Relaxed structures: Mo3Al2C

In Mo3Al2C, one C atom in 4 was replaced by B, N or Si. All runs used one cell of 24 atoms, in which the atoms and the lattice relaxed.

B substituting for C in Mo3Al2C (P4132), 1 in 4, relaxed in PBEsol (VASP):
{"group": "R32", "cell": {"a": 9.684, "c": 11.84}, "sites": [["Al", "6c", 0, 0, 0.1923], ["Al", "18f", 0.0426, 0.5868, 0.8966], ["B", "3b", 0, 0, 0.5], ["C", "9d", 0, 0.246, 0], ["Mo", "9d", 0, 0.8276, 0], ["Mo", "9e", 0, 0.4247, 0.5], ["Mo", "18f", 0.0521, 0.1941, 0.6199]]}

N substituting for C in Mo3Al2C (P4132), 1 in 4, relaxed in PBEsol (VASP):
{"group": "R32", "cell": {"a": 9.637, "c": 11.812}, "sites": [["Al", "6c", 0, 0, 0.1909], ["Al", "18f", 0.0448, 0.589, 0.8972], ["C", "9d", 0, 0.2518, 0], ["Mo", "9d", 0, 0.8267, 0], ["Mo", "9e", 0, 0.4235, 0.5], ["Mo", "18f", 0.0583, 0.192, 0.6145], ["N", "3b", 0, 0, 0.5]]}

Si substituting for C in Mo3Al2C (P4132), 1 in 4, relaxed in PBEsol (VASP):
{"group": "R32", "cell": {"a": 9.782, "c": 12.056}, "sites": [["Al", "6c", 0, 0, 0.1911], ["Al", "18f", 0.0388, 0.5836, 0.8956], ["C", "9d", 0, 0.2382, 0], ["Mo", "9d", 0, 0.8285, 0], ["Mo", "9e", 0, 0.4251, 0.5], ["Mo", "18f", 0.0493, 0.2012, 0.6333], ["Si", "3b", 0, 0, 0.5]]}
